Relaxed structures: Ge7C

Shear strain was applied to Ge7C between [0001] and [1-100]. The strain is the decrease of the right angle between them, in hundredths of a radian. Only the atoms relaxed in the strained cells.

Ge7C (P3m1), +1.5% shear strain between [0001] and [1-100], relaxed in PBEsol (GPAW):
{"group": "Cm", "cell": {"a": 6.639, "b": 3.833, "c": 25.336, "beta": 90.86}, "sites": [["C", "2a", 0.1669, 0.5, 0.9186], ["C", "2a", 0.4989, 0.5, 0.4574], ["Ge", "2a", 0.0002, 0, 0.0367], ["Ge", "2a", 0.0004, 0, 0.9398], ["Ge", "2a", 0.0005, 0, 0.2057], ["Ge", "2a", 0.0006, 0, 0.7057], ["Ge", "2a", 0.001, 0, 0.536], ["Ge", "2a", 0.1657, 0.5, 0.4357], ["Ge", "2a", 0.1665, 0.5, 0.839], ["Ge", "2a", 0.1666, 0.5, 0.3379], ["Ge", "2a", 0.3324, 0, 0.1695], ["Ge", "2a", 0.3326, 0, 0.6692], ["Ge", "2a", 0.335, 0, 0.0726], ["Ge", "2a", 0.3357, 0, 0.5728], ["Ge", "2a", 0.4984, 0.5, 0.302], ["Ge", "2a", 0.4987, 0.5, 0.8015]]}

Ge7C (P3m1), +3% shear strain between [0001] and [1-100], relaxed in PBEsol (GPAW):
{"group": "Cm", "cell": {"a": 6.64, "b": 3.833, "c": 25.338, "beta": 91.72}, "sites": [["C", "2a", 0.1668, 0.5, 0.9186], ["C", "2a", 0.4978, 0.5, 0.4573], ["Ge", "2a", 0.0004, 0, 0.0367], ["Ge", "2a", 0.0007, 0, 0.9398], ["Ge", "2a", 0.001, 0, 0.2057], ["Ge", "2a", 0.0014, 0, 0.7057], ["Ge", "2a", 0.0022, 0, 0.536], ["Ge", "2a", 0.1646, 0.5, 0.4357], ["Ge", "2a", 0.1662, 0.5, 0.839], ["Ge", "2a", 0.1663, 0.5, 0.3379], ["Ge", "2a", 0.3315, 0, 0.1695], ["Ge", "2a", 0.3319, 0, 0.6692], ["Ge", "2a", 0.3368, 0, 0.0726], ["Ge", "2a", 0.3382, 0, 0.5728], ["Ge", "2a", 0.4967, 0.5, 0.302], ["Ge", "2a", 0.4973, 0.5, 0.8014]]}

Ge7C (P3m1), +4.5% shear strain between [0001] and [1-100], relaxed in PBEsol (GPAW):
{"group": "Cm", "cell": {"a": 6.641, "b": 3.833, "c": 25.342, "beta": 92.58}, "sites": [["C", "2a", 0.1669, 0.5, 0.9186], ["C", "2a", 0.4965, 0.5, 0.4573], ["Ge", "2a", 0.0012, 0, 0.0367], ["Ge", "2a", 0.0013, 0, 0.9398], ["Ge", "2a", 0.0016, 0, 0.2057], ["Ge", "2a", 0.0021, 0, 0.7057], ["Ge", "2a", 0.0036, 0, 0.536], ["Ge", "2a", 0.1631, 0.5, 0.4357], ["Ge", "2a", 0.1656, 0.5, 0.839], ["Ge", "2a", 0.1658, 0.5, 0.3379], ["Ge", "2a", 0.3308, 0, 0.1695], ["Ge", "2a", 0.3312, 0, 0.6692], ["Ge", "2a", 0.3391, 0, 0.0726], ["Ge", "2a", 0.341, 0, 0.5729], ["Ge", "2a", 0.4948, 0.5, 0.302], ["Ge", "2a", 0.4954, 0.5, 0.8014]]}
